Mg4SnS3Te2 (R3m)

This crystal was modelled from Cd4SnS3Te2 (R3m; itself made from SnGe4SeTe4 by substitution) by replacing Cd by Mg.

Method
The geometry is from r2SCAN+rVV10 (VASP, 500 eV cutoff) under symmetry constraints. Values from rev-vdW-DF2 (VASP) follow a separate relaxation.

Computing times, on virtual CPUs of a shared Intel Xeon server
Method | k-points | One run
r2SCAN+rVV10 (VASP) | 9×9×9 | 3.9 min on 8 CPUs
rev-vdW-DF2 (VASP) | 9×9×9 | 2.8 min on 6 CPUs
One run is the wall time to compute the 10-atom cell from scratch, at fixed geometry with those k-points, plus any analysis of its bands, orbitals and charges, which differs between methods.

Spin-orbit coupling is left out of the properties listed below, though the crystal holds Te. The formation energy's elemental references include the S8 molecule.

Structure
The crystal is trigonal (R3m). Its primitive cell in POSCAR format:
Mg4SnS3Te2
1.0
1.9708 3.4135 0
-1.9708 3.4135 0
0 -2.2757 16.3844
S Mg Sn Te
3 4 1 2
Direct
0.1097 0.1097 0.3292
0.5008 0.5008 0.5024
0.2983 0.2983 0.895
0.8035 0.8035 0.4104
0.1954 0.1954 0.5862
0.6011 0.6011 0.8033
0.993 0.993 0.979
0.4056 0.4056 0.2167
0.8993 0.8993 0.6979
0.6968 0.6968 0.0904

Sn has 3 S at 2.93 and 3 Te at 3.08 Å.

Properties
Band gap (eV): r2SCAN+rVV10 gives 0.93, rev-vdW-DF2 gives 0.50
Formation energy (eV/atom): r2SCAN+rVV10 gives −1.135, rev-vdW-DF2 gives −1.058
Volume per atom (Å³): r2SCAN+rVV10 gives 22.04, rev-vdW-DF2 gives 22.26
Harmonic-mean electron mass (m_e): r2SCAN+rVV10 gives 0.310
Harmonic-mean hole mass (m_e): r2SCAN+rVV10 gives 0.46

In r2SCAN+rVV10 the gap is indirect; the valence edge is mainly Te p; the conduction edge is mainly Mg s and Sn p.